Computed properties of CaMg2Si2 (P-3m1)

CaMg2Si2 was modelled from CaAl2Si2 (P-3m1) by replacing Al by Mg.

The DFT code relaxed the cell in PBEsol, with the DFT code's soft PAW datasets, plane waves to 420 eV, Gaussian smearing of 0.1 eV. A copy was also relaxed with the machine-learned potential PET-OMAD-S.

Computing times, on virtual CPUs of a shared Intel Xeon (Granite Rapids) server
Method | k-points | One run
PBEsol | 11×11×6 | 14 s on 1 CPU
r2SCAN | 11×11×6 | 19 s on 1 CPU
PET-OMAD-S | n/a | under 1 s on 1 CPU
One run is the wall time to compute the 5-atom cell from scratch, at fixed geometry with those k-points, plus any analysis of its bands, orbitals and charges, which differs between methods.

The cell's proportions changed by 25% as it relaxed. A machine-learned potential finds that this structure, once disturbed, distorts and gains at least 153 meV per atom. The plasma energy is the unscreened one, from the bands' slopes on the Fermi surface, which was sampled on a fine grid of its own, and not on the k-mesh. It is not the plasmon's energy, which is shifted by transitions between bands. Among metals that have been measured, Drude fits to optical data mostly come within 10% of such values for simple and noble metals. They are up to about 40% lower for transition metals and their compounds, and lower still for strongly correlated ones. The mean over directions is a root mean square, and can be far from the value in any one direction: here the values in the basal plane and along c differ by a factor of up to 1.5. The product ρλ of resistivity and mean free path follows from the Fermi surface alone, which was sampled on a fine grid of its own, and not on the k-mesh. It assumes one mean free path λ for all electrons, and gives neither ρ nor λ by itself. The smaller it is, the less resistivity a thin film's or wire's surfaces add. As a guide to real films it is rough: among metals that have been measured, fits to resistivity against thickness match it for some, and are larger for most, at times tenfold. The mean over directions is a harmonic one, and can be far from the value in any one direction: here the values in the basal plane and along c differ by a factor of up to 2.1.

Trigonal, P-3m1 (No. 164), with a = 4.581 Å, c = 6.199 Å
Mg 2d (2/3, 1/3, 0.336)
Si 2d (1/3, 2/3, 0.217)
Ca 1a (0, 0, 0)

At 0 K, PBEsol finds no imaginary vibration at the zone centre, though PET-OMAD-S finds almost no stiffness against one strain.

Formation energy (eV/atom): PBEsol gives −0.099, PET-OMAD-S gives −0.088
Volume per atom (Å³): PBEsol gives 22.54, PET-OMAD-S gives 22.44
Drude plasma energy (mean over directions), in eV: PBEsol gives 4.58
Resistivity times mean free path, ρλ (mean over directions), in 10⁻¹⁶ Ω m²: PBEsol gives 15.0

It has no band gap in PBEsol, and the states at the Fermi level are mainly Si p.